Relaxed structures: Ti5MnRh4

Films of Ti5MnRh4 with (110) faces were cut to different thicknesses. Each has the bulk's composition, and bare surfaces. Indices refer to the conventional cell of the ordered crystal (P4/mmm). The in-plane lattice was held at the bulk's, and all atoms relaxed.

The (110) surface of Ti5MnRh4 (P4/mmm), 4.2 Å film, relaxed in r2SCAN:
20
Lattice="16.1345 0 0 0 4.2202 0 0 0 15.0904" pbc="T T F"
Ti 0 2.11 6.437
Ti 3.268 2.11 6.446
Ti 12.867 2.11 6.446
Ti 6.612 2.11 6.524
Ti 9.522 2.11 6.524
Rh 1.593 0 6.632
Rh 4.745 0 6.625
Rh 11.389 0 6.625
Rh 14.541 0 6.632
Mn 8.067 0 6.679
Mn 8.067 2.11 8.411
Rh 1.593 2.11 8.458
Rh 4.745 2.11 8.466
Rh 11.389 2.11 8.466
Rh 14.541 2.11 8.458
Ti 3.268 0 8.645
Ti 6.612 0 8.566
Ti 9.522 0 8.566
Ti 12.867 0 8.645
Ti 0 0 8.654

The (110) surface of Ti5MnRh4 (P4/mmm), 4.2 Å film, relaxed in PBEsol:
20
Lattice="16.0488 0 0 0 4.1877 0 0 0 15.0904" pbc="T T F"
Ti 0 2.094 6.44
Ti 3.25 2.094 6.448
Ti 12.799 2.094 6.448
Ti 6.572 2.094 6.533
Ti 9.476 2.094 6.533
Rh 1.589 0 6.641
Rh 4.735 0 6.634
Rh 11.314 0 6.634
Rh 14.459 0 6.641
Mn 8.024 0 6.692
Rh 1.589 2.094 8.449
Mn 8.024 2.094 8.398
Rh 14.459 2.094 8.449
Rh 4.735 2.094 8.457
Rh 11.314 2.094 8.457
Ti 3.25 0 8.642
Ti 6.572 0 8.557
Ti 9.476 0 8.557
Ti 12.799 0 8.642
Ti 0 0 8.65

The (110) surface of Ti5MnRh4 (P4/mmm), 6.3 Å film, spin-polarized, relaxed in r2SCAN (doubtful):
30
Lattice="16.1345 0 0 0 4.2202 0 0 0 17.1808" pbc="T T F"
Ti 0 2.11 6.232
Ti 3.062 2.11 6.247
Ti 13.072 2.11 6.247
Ti 6.157 2.11 6.49
Ti 9.977 2.11 6.49
Rh 1.527 0 6.552
Rh 4.611 0 6.591
Rh 11.523 0 6.591
Rh 14.607 0 6.552
Mn 8.067 0 6.716
Ti 0 0 8.59
Ti 3.056 0 8.59
Ti 6.227 0 8.59
Ti 9.907 0 8.59
Ti 13.079 0 8.59
Rh 1.499 2.11 8.59
Rh 4.49 2.11 8.59
Mn 8.067 2.11 8.59
Rh 11.645 2.11 8.59
Rh 14.635 2.11 8.59
Mn 8.067 0 10.465
Rh 1.527 0 10.629
Rh 4.611 0 10.59
Rh 11.523 0 10.59
Rh 14.607 0 10.629
Ti 6.157 2.11 10.691
Ti 9.977 2.11 10.691
Ti 0 2.11 10.949
Ti 3.062 2.11 10.934
Ti 13.072 2.11 10.934

The (110) surface of Ti5MnRh4 (P4/mmm), 6.3 Å film, spin-polarized, relaxed in PBEsol:
30
Lattice="16.0488 0 0 0 4.1877 0 0 0 17.1808" pbc="T T F"
Ti 0 2.094 6.336
Ti 3.23 2.094 6.367
Ti 12.819 2.094 6.367
Ti 6.551 2.094 6.499
Ti 9.498 2.094 6.499
Rh 1.599 0 6.62
Rh 4.781 0 6.623
Rh 11.268 0 6.623
Rh 14.45 0 6.62
Mn 8.024 0 6.658
Ti 0 0 8.59
Ti 3.246 0 8.59
Ti 6.552 0 8.59
Ti 9.497 0 8.59
Ti 12.803 0 8.59
Rh 1.606 2.094 8.59
Rh 4.8 2.094 8.59
Mn 8.024 2.094 8.59
Rh 11.248 2.094 8.59
Rh 14.442 2.094 8.59
Mn 8.024 0 10.523
Rh 1.599 0 10.561
Rh 4.781 0 10.558
Rh 11.268 0 10.558
Rh 14.45 0 10.561
Ti 6.551 2.094 10.682
Ti 9.498 2.094 10.682
Ti 0 2.094 10.845
Ti 3.23 2.094 10.814
Ti 12.819 2.094 10.814

The (110) surface of Ti5MnRh4 (P4/mmm), 8.4 Å film, relaxed in r2SCAN:
40
Lattice="16.1345 0 0 0 4.2202 0 0 0 19.2712" pbc="T T F"
Ti 3.264 2.11 6.305
Ti 12.87 2.11 6.305
Ti 6.606 2.11 6.427
Ti 9.528 2.11 6.427
Rh 4.861 0 6.553
Mn 8.067 0 6.62
Rh 11.274 0 6.553
Rh 1.641 0 6.666
Rh 14.494 0 6.666
Ti 0 2.11 6.699
Ti 3.395 0 8.515
Ti 6.628 0 8.539
Ti 9.507 0 8.539
Ti 12.739 0 8.515
Rh 1.927 2.11 8.595
Rh 4.972 2.11 8.559
Mn 8.067 2.11 8.553
Rh 11.162 2.11 8.559
Rh 14.208 2.11 8.595
Ti 0 0 8.72
Ti 0 2.11 10.551
Rh 1.927 0 10.676
Rh 4.972 0 10.712
Mn 8.067 0 10.718
Rh 11.162 0 10.712
Rh 14.208 0 10.676
Ti 6.628 2.11 10.732
Ti 9.507 2.11 10.732
Ti 3.395 2.11 10.756
Ti 12.739 2.11 10.756
Ti 0 0 12.572
Rh 1.641 2.11 12.605
Rh 14.494 2.11 12.605
Rh 4.861 2.11 12.718
Mn 8.067 2.11 12.652
Rh 11.274 2.11 12.718
Ti 6.606 0 12.845
Ti 9.528 0 12.845
Ti 3.264 0 12.966
Ti 12.87 0 12.966

The (110) surface of Ti5MnRh4 (P4/mmm), 8.4 Å film, relaxed in PBEsol:
40
Lattice="16.0488 0 0 0 4.1877 0 0 0 19.2712" pbc="T T F"
Ti 3.256 2.094 6.331
Ti 12.793 2.094 6.331
Ti 6.579 2.094 6.449
Ti 9.47 2.094 6.449
Rh 4.851 0 6.571
Rh 11.198 0 6.571
Rh 1.647 0 6.682
Mn 8.024 0 6.653
Rh 14.402 0 6.682
Ti 0 2.094 6.767
Ti 3.384 0 8.522
Ti 6.593 0 8.549
Ti 9.456 0 8.549
Ti 12.665 0 8.522
Rh 1.917 2.094 8.605
Rh 4.948 2.094 8.565
Mn 8.024 2.094 8.559
Rh 11.101 2.094 8.565
Rh 14.131 2.094 8.605
Ti 0 0 8.737
Ti 0 2.094 10.534
Rh 1.917 0 10.666
Rh 4.948 0 10.706
Mn 8.024 0 10.712
Rh 11.101 0 10.706
Rh 14.131 0 10.666
Ti 3.384 2.094 10.749
Ti 6.593 2.094 10.723
Ti 9.456 2.094 10.723
Ti 12.665 2.094 10.749
Ti 0 0 12.504
Rh 1.647 2.094 12.589
Mn 8.024 2.094 12.618
Rh 14.402 2.094 12.589
Rh 4.851 2.094 12.7
Rh 11.198 2.094 12.7
Ti 6.579 0 12.822
Ti 9.47 0 12.822
Ti 3.256 0 12.94
Ti 12.793 0 12.94
